Relaxed structures: Pd3V2S8

The amount of P in a sheet of Pd3V2S8 was varied, by putting it in place of one S atom (3-fold site) in cells of 52 and 13 atoms. In each cell the atoms and the in-plane lattice relaxed.

A sheet of Pd3V2S8, relaxed in PBEsol (our DFT code):
13
Lattice="7.1055 0 0 -3.5528 6.1536 0 0 0 21.1089" pbc="T T F"
S 3.553 2.051 6.583
V 3.553 2.051 8.6
S 1.796 1.037 9.396
S 5.309 1.037 9.396
S 3.553 4.08 9.396
Pd 3.553 0 10.554
Pd -1.776 3.077 10.554
Pd 1.776 3.077 10.554
S 0 2.074 11.713
S -1.757 5.117 11.713
S 1.757 5.117 11.713
V 0 4.102 12.509
S 0 4.102 14.526

A sheet of Pd3V2S8, relaxed in optB86b-vdW (VASP):
13
Lattice="7.0439 0 0 -3.522 6.1002 0 0 0 21.1089" pbc="T T F"
S 3.522 2.033 6.504
V 3.522 2.033 8.535
S 1.757 1.015 9.344
S 5.287 1.015 9.344
S 3.522 4.071 9.344
Pd 3.522 0 10.554
Pd -1.761 3.05 10.554
Pd 1.761 3.05 10.554
S 0 2.029 11.765
S -1.765 5.086 11.765
S 1.765 5.086 11.765
V 0 4.067 12.574
S 0 4.067 14.605

A sheet of Pd3V2S8, relaxed in vdW-DF3-opt2 (Quantum ESPRESSO):
13
Lattice="7.0683 0 0 -3.5341 6.1213 0 0 0 21.1089" pbc="T T F"
S 3.534 2.04 6.515
V 3.534 2.04 8.542
S 1.769 1.021 9.344
S 5.3 1.021 9.344
S 3.534 4.079 9.344
Pd 3.534 0 10.554
Pd -1.767 3.061 10.554
Pd 1.767 3.061 10.554
S 0 2.042 11.765
S -1.766 5.1 11.765
S 1.766 5.1 11.765
V 0 4.081 12.567
S 0 4.081 14.593

P substituting for S (3-fold site) in a sheet of Pd3V2S8, 3.12% P, spin-polarized, relaxed in PBEsol (our DFT code) (doubtful: the cells may differ in a second way, such as a distortion that only some of them made, so their differences needn't come from the stated change):
52
Lattice="14.2584 0.0299 0 -7.1033 12.3032 0 0 0 21.1089" pbc="T T F"
S 10.692 2.082 6.538
S 7.149 8.219 6.538
S 0.083 8.25 6.615
S 2.225 1.284 7.293
V 10.713 2.089 8.557
V 0.057 8.235 8.633
V 7.166 8.233 8.557
V 3.605 2.081 8.717
S 12.474 1.073 9.339
S 10.728 4.121 9.345
S 8.933 7.231 9.345
S 7.166 10.266 9.339
P 1.73 0.999 9.426
S 5.384 1.075 9.399
S 8.963 1.08 9.376
S 3.623 4.125 9.399
S -1.711 7.215 9.395
S 1.802 7.214 9.447
S 5.417 7.222 9.376
S 0.045 10.257 9.447
Pd 3.598 0.01 10.514
Pd 10.728 0.044 10.521
Pd -1.758 3.081 10.499
Pd 1.807 3.111 10.514
Pd 5.435 3.138 10.526
Pd 8.961 3.126 10.525
Pd 7.188 6.198 10.525
Pd -5.314 9.24 10.499
Pd 5.401 9.269 10.521
Pd 0.028 6.176 10.575
Pd -1.74 9.24 10.575
Pd 1.842 9.265 10.581
S 0.019 2.068 11.645
S -5.303 11.286 11.645
S 7.195 2.131 11.701
S -1.74 5.107 11.683
S 5.443 5.166 11.701
S 8.957 5.172 11.673
S -3.55 8.242 11.683
S 3.641 8.274 11.713
S 1.883 11.319 11.713
S 5.395 11.317 11.664
S 1.762 5.156 11.784
S -1.757 11.251 11.784
V 0.009 4.084 12.489
V 7.208 4.162 12.49
V -3.562 10.269 12.489
V 3.65 10.309 12.492
S -0.047 4.014 14.506
S 7.224 4.171 14.507
S -3.65 10.256 14.506
S 3.681 10.327 14.508

P substituting for S (3-fold site) in a sheet of Pd3V2S8, 12.5% P, relaxed in PBEsol (our DFT code) (doubtful: the cells may differ in a second way, such as a distortion that only some of them made, so their differences needn't come from the stated change):
13
Lattice="7.029 -0.092 0 -3.5942 6.2254 0 0 0 21.1089" pbc="T T F"
S 2.778 1.604 6.745
V 3.493 2.017 8.619
S 5.309 1.03 9.298
S 3.547 4.083 9.298
P 1.76 1.016 9.589
Pd -1.712 3.162 10.485
Pd 1.758 3.178 10.514
Pd 0.037 6.159 10.514
S 0.018 2.134 11.678
S -1.737 5.173 11.678
S 1.791 5.185 11.762
V 0.017 4.16 12.504
S -0.043 4.125 14.522

P substituting for S (3-fold site) in a sheet of Pd3V2S8, 12.5% P, relaxed in optB86b-vdW (VASP) (doubtful: the cells may differ in a second way, such as a distortion that only some of them made, so their differences needn't come from the stated change):
13
Lattice="6.9319 -0.1285 0 -3.5772 6.1959 0 0 0 21.1089" pbc="T T F"
S 2.792 1.612 6.609
V 3.42 1.974 8.533
S 5.247 0.988 9.233
S 3.479 4.05 9.233
P 1.704 0.984 9.564
Pd -1.718 3.139 10.497
Pd 1.698 3.145 10.514
Pd -0.004 6.094 10.514
S -0.013 2.091 11.753
S -1.773 5.139 11.753
S 1.773 5.154 11.808
V -0.003 4.129 12.582
S -0.05 4.102 14.615

P substituting for S (3-fold site) in a sheet of Pd3V2S8, 12.5% P, relaxed in vdW-DF3-opt2 (Quantum ESPRESSO) (doubtful: the cells may differ in a second way, such as a distortion that only some of them made, so their differences needn't come from the stated change):
13
Lattice="6.9581 -0.128 0 -3.5899 6.2179 0 0 0 21.1089" pbc="T T F"
S 2.823 1.63 6.614
V 3.435 1.983 8.54
S 5.259 0.995 9.237
S 3.491 4.057 9.237
P 1.716 0.991 9.56
Pd -1.727 3.148 10.501
Pd 1.703 3.152 10.514
Pd -0.009 6.116 10.514
S -0.015 2.103 11.755
S -1.776 5.153 11.755
S 1.772 5.168 11.804
V -0.004 4.143 12.574
S -0.048 4.118 14.603
